Relaxed structures: Hf3TiPd2

In Hf3TiPd2, a fraction x of the Ti atoms was replaced by Mn. Every composition used one cell of 12 atoms with 2 of these sites, and the atoms and the lattice relaxed.

Hf3TiPd2 (P4mm), relaxed in PBEsol:
{"group": "P4mm", "cell": {"a": 3.214, "c": 10.47}, "sites": [["Hf", "1a", 0, 0, 0.519], ["Hf", "1b", 0.5, 0.5, 0.0009], ["Hf", "1b", 0.5, 0.5, 0.3277], ["Pd", "1a", 0, 0, 0.1628], ["Pd", "1b", 0.5, 0.5, 0.6844], ["Ti", "1a", 0, 0, 0.8281]]}

Hf3MnPd2 (P4mm), spin-polarized, relaxed in r2SCAN:
{"group": "P4mm", "cell": {"a": 3.265, "c": 10.193}, "sites": [["Hf", "1a", 0, 0, 0.3298], ["Hf", "1a", 0, 0, 0.994], ["Hf", "1b", 0.5, 0.5, 0.5265], ["Mn", "1b", 0.5, 0.5, 0.8308], ["Pd", "1a", 0, 0, 0.6843], ["Pd", "1b", 0.5, 0.5, 0.1575]]}

Hf3MnPd2 (P4mm), spin-polarized, relaxed in PBEsol:
{"group": "P4mm", "cell": {"a": 3.248, "c": 9.92}, "sites": [["Hf", "1a", 0, 0, 0.329], ["Hf", "1a", 0, 0, 0.9889], ["Hf", "1b", 0.5, 0.5, 0.5284], ["Mn", "1b", 0.5, 0.5, 0.8342], ["Pd", "1a", 0, 0, 0.6876], ["Pd", "1b", 0.5, 0.5, 0.1548]]}
